Relaxed structures: Tb2Fe2CSi2

Films of Tb2Fe2CSi2 with (010) faces were cut to different thicknesses. Each has the bulk's composition, and bare surfaces. The in-plane lattice was held at the bulk's, and all atoms relaxed.

Tb2Fe2CSi2 (C2/m), spin-polarized, relaxed in PBEsol:
{"group": "C2/m", "cell": {"a": 10.398, "b": 3.879, "c": 6.678, "beta": 129.83}, "sites": [["C", "2a", 0, 0, 0], ["Fe", "4i", 0.2012, 0, 0.31], ["Si", "4i", 0.1608, 0, 0.6087], ["Tb", "4i", 0.0603, 0.5, 0.8266]]}

Tb2Fe2CSi2 (C2/m), spin-polarized, relaxed in r2SCAN:
{"group": "C2/m", "cell": {"a": 10.516, "b": 3.92, "c": 6.747, "beta": 129.65}, "sites": [["C", "2a", 0, 0, 0], ["Fe", "4i", 0.1998, 0, 0.0926], ["Si", "4i", 0.1644, 0, 0.7207], ["Tb", "4i", 0.059, 0.5, 0.2938]]}

The (010) surface of Tb2Fe2CSi2 (C2/m), 3.9 Å film, spin-polarized, relaxed in PBEsol:
14
Lattice="7.9859 0.0003 0 -0.0152 6.678 0 0 0 14.9395" pbc="T T F"
Si 5.169 0.403 6.268
Si 2.801 6.276 6.268
Tb 0.588 1.68 6.608
C 3.985 3.339 6.626
Tb 7.383 4.999 6.608
Fe 5.52 2.59 6.86
Fe 2.451 4.088 6.86
Fe 6.451 0.749 8.079
Fe 1.519 5.929 8.079
C 0 0 8.314
Tb 3.397 1.66 8.331
Tb 4.573 5.019 8.331
Si 6.802 2.937 8.672
Si 1.169 3.742 8.672

The (010) surface of Tb2Fe2CSi2 (C2/m), 5.8 Å film, spin-polarized, relaxed in PBEsol:
21
Lattice="7.9859 0.0003 0 -0.0152 6.678 0 0 0 16.8789" pbc="T T F"
Si 5.247 0.388 6.491
C 3.985 3.339 6.532
Si 2.724 6.291 6.491
Tb 0.516 1.603 6.562
Fe 5.559 2.607 6.585
Fe 2.412 4.072 6.585
Tb 7.455 5.075 6.562
C 0 0 8.439
Fe 6.381 0.744 8.439
Tb 3.516 1.759 8.439
Si 6.692 3.022 8.439
Si 1.279 3.657 8.439
Tb 4.455 4.92 8.439
Fe 1.589 5.934 8.439
Tb 0.516 1.603 10.316
Fe 5.559 2.607 10.293
C 3.985 3.339 10.347
Fe 2.412 4.072 10.293
Tb 7.455 5.075 10.316
Si 5.247 0.388 10.388
Si 2.724 6.291 10.388

The (010) surface of Tb2Fe2CSi2 (C2/m), 7.8 Å film, spin-polarized, relaxed in PBEsol:
28
Lattice="7.9859 0.0003 0 -0.0152 6.678 0 0 0 18.8184" pbc="T T F"
Si 5.236 0.389 6.471
C 3.985 3.339 6.522
Si 2.734 6.289 6.471
Tb 0.525 1.619 6.556
Fe 5.559 2.609 6.615
Fe 2.412 4.069 6.615
Tb 7.445 5.059 6.556
C 0 0 8.393
Fe 6.38 0.738 8.41
Tb 3.51 1.78 8.438
Tb 4.46 4.899 8.438
Fe 1.591 5.94 8.41
Si 6.693 3.006 8.483
Si 1.278 3.673 8.483
Si 5.278 0.334 10.335
Si 2.692 6.345 10.335
Tb 0.475 1.559 10.381
Fe 5.591 2.601 10.408
C 3.985 3.339 10.425
Fe 2.379 4.077 10.408
Tb 7.496 5.119 10.381
Fe 6.412 0.73 12.204
Fe 1.559 5.948 12.204
C 0 0 12.297
Tb 3.46 1.72 12.262
Si 6.735 2.95 12.347
Si 1.236 3.728 12.347
Tb 4.511 4.958 12.262
